Hexagonal GdLaO3 from first principles

This crystal was modelled from GdScO3 (P63/mmc) by replacing Sc by La.

How was it computed?
VASP relaxed the cell in PBEsol, with PBE PAW potentials (O, La, Gd), a 520 eV cutoff, Gaussian smearing of 0.02 eV, at least 30 steps in each loop of a response to a field. That geometry also served for the hybrid HSE06 (VASP).

Computing times, on virtual CPUs of a shared Intel Xeon server
Method | k-points | One run
PBEsol (VASP) | 8×8×2 | 6.3 min on 16 CPUs
r2SCAN (VASP) | 8×8×2 | 15 min on 16 CPUs
TPSSh (VASP) | 4×4×1 | 13 min on 16 CPUs
HSE06 (VASP) | 4×4×1 | 6 min on 16 CPUs
HSE06+BSE (VASP) | 7×7×2 | 42 min on 16 CPUs
One run is the wall time to compute the 10-atom cell from scratch, at fixed geometry with those k-points, plus any analysis of its bands, orbitals and charges, which differs between methods. The time of a method with +BSE in its name includes its semilocal bands and screening, but not the run whose gap it borrows.

A machine-learned potential finds that this structure, once disturbed, distorts and gains at least 49 meV per atom. PBEsol: Without U the 4f levels lie too near the Fermi level. HSE06: An open 4f shell can settle in one of several states. The spins were started parallel, and another order may lie lower.

Where are the atoms?
data_GdLaO3
_symmetry_space_group_name_H-M 'P63/mmc'
_symmetry_Int_Tables_number 194
_cell_length_a 3.859
_cell_length_b 3.859
_cell_length_c 13.2
_cell_angle_alpha 90
_cell_angle_beta 90
_cell_angle_gamma 120
loop_
_atom_site_label
_atom_site_fract_x
_atom_site_fract_y
_atom_site_fract_z
O1 0 0 0.25
O2 0.3333 0.6667 0.0707
La1 0.3333 0.6667 0.25
Gd1 0 0 0

What is known of its stability?
At 0 K, the machine-learned potential MACE-MPA-0 finds it unstable, with imaginary vibration at the zone centre (down to 97i cm⁻¹).

What does the calculation predict?
Method | Band gap (eV) | Formation energy (eV/atom) | Spin moment per atom (μB) | Volume per atom (Å³)
PBEsol | 2.32 | −3.351 | 1.40 | 17.02
HSE06 | 3.94 | n/a | 1.40 | n/a

In PBEsol the valence edge is mainly O p. Excitons were added by the Bethe-Salpeter equation (HSE06+BSE, in VASP), on r2SCAN bands moved rigidly to the gap of HSE06. The equation's k-mesh and limited bands can put its refractive index 5% off, or 10% near the absorption edge. HSE06's gap is often 1 to 3 eV too narrow in a wide-gap crystal, and about 1 eV in a thin film, which puts the excitons too low by as much, and an index up to 15% too high. In HSE06+BSE, the mean refractive index at 589 nm is 2.02.

What has been measured?
A sample of this composition has been made, with a cell that fits C2/m (Pavunny et al., 2014).